Relaxed structures: Na

In pure Na, a fraction x of the Na atoms was replaced by Li. Every composition used one cell of 6 atoms, and the atoms and the lattice relaxed.

Na (P63/mmc), relaxed in r2SCAN (GPAW):
{"group": "P6_3/mmc", "cell": {"a": 3.752, "c": 6.179}, "sites": [["Na", "2c", "1/3", "2/3", 0.25]]}

Na (P63/mmc), relaxed in WC (SIESTA):
{"group": "P6_3/mmc", "cell": {"a": 3.739, "c": 6.028}, "sites": [["Na", "2d", "1/3", "2/3", 0.75]]}

Na2Li (Cmcm), relaxed in PBEsol (VASP):
{"group": "Cmcm", "cell": {"a": 10.666, "b": 6.045, "c": 5.746}, "sites": [["Li", "4c", 0, 0.3452, 0.75], ["Na", "8g", 0.1606, 0.1771, 0.25]]}

Na2Li (Cmcm), relaxed in LDA (GPAW):
{"group": "Cmcm", "cell": {"a": 10.416, "b": 5.888, "c": 5.606}, "sites": [["Li", "4c", 0, 0.3436, 0.75], ["Na", "8g", 0.1607, 0.178, 0.25]]}

Na2Li (Cmcm), relaxed in r2SCAN (GPAW):
{"group": "Cmcm", "cell": {"a": 10.78, "b": 6.139, "c": 5.824}, "sites": [["Li", "4c", 0, 0.3452, 0.75], ["Na", "8g", 0.1611, 0.1761, 0.25]]}

NaLi5 (P-62m), relaxed in LDA (GPAW):
{"group": "P-62m", "cell": {"a": 5.408, "c": 5.104}, "sites": [["Li", "2d", "1/3", "2/3", 0.5], ["Li", "3f", 0, 0.3515, 0], ["Na", "1b", 0, 0, 0.5]]}

Li (P63/mmc), relaxed in WC (SIESTA):
{"group": "P6_3/mmc", "cell": {"a": 3.046, "c": 5.051}, "sites": [["Li", "2c", "1/3", "2/3", 0.25]]}
